Relaxed structures: Fe3CoMnNi

Shear strain was applied to Fe3CoMnNi between [001] and [110]. The strain is the decrease of the right angle between them, in hundredths of a radian. Only the atoms relaxed in the strained cells.

Fe3CoMnNi (P4mm), +1.2% shear strain between [001] and [110], spin-polarized, relaxed in LDA (VASP):
{"group": "Cm", "cell": {"a": 3.391, "b": 3.391, "c": 10.324, "beta": 90.69}, "sites": [["Co", "2a", 0.4987, 0, 0.8351], ["Fe", "2a", 0.0015, 0, 0.329], ["Fe", "2a", 0.4987, 0.5, 0.6712], ["Fe", "2a", 0.4996, 0.5, 0.0002], ["Mn", "2a", 0.0013, 0.5, 0.1642], ["Ni", "2a", 0.0003, 0.5, 0.5002]]}

Fe3CoMnNi (P4mm), +2.4% shear strain between [001] and [110], spin-polarized, relaxed in LDA (VASP):
{"group": "Cm", "cell": {"a": 3.391, "b": 3.391, "c": 10.324, "beta": 91.38}, "sites": [["Co", "2a", 0.4975, 0, 0.8352], ["Fe", "2a", 0.0029, 0, 0.329], ["Fe", "2a", 0.4973, 0.5, 0.6713], ["Fe", "2a", 0.4992, 0.5, 0.0002], ["Mn", "2a", 0.0026, 0.5, 0.1642], ["Ni", "2a", 0.0005, 0.5, 0.5001]]}

Fe3CoMnNi (P4mm), +3.6% shear strain between [001] and [110], spin-polarized, relaxed in LDA (VASP):
{"group": "Cm", "cell": {"a": 3.391, "b": 3.391, "c": 10.325, "beta": 92.06}, "sites": [["Co", "2a", 0.4962, 0, 0.8352], ["Fe", "2a", 0.0044, 0, 0.329], ["Fe", "2a", 0.496, 0.5, 0.6713], ["Fe", "2a", 0.4987, 0.5, 0.0002], ["Mn", "2a", 0.0039, 0.5, 0.1641], ["Ni", "2a", 0.0008, 0.5, 0.5001]]}
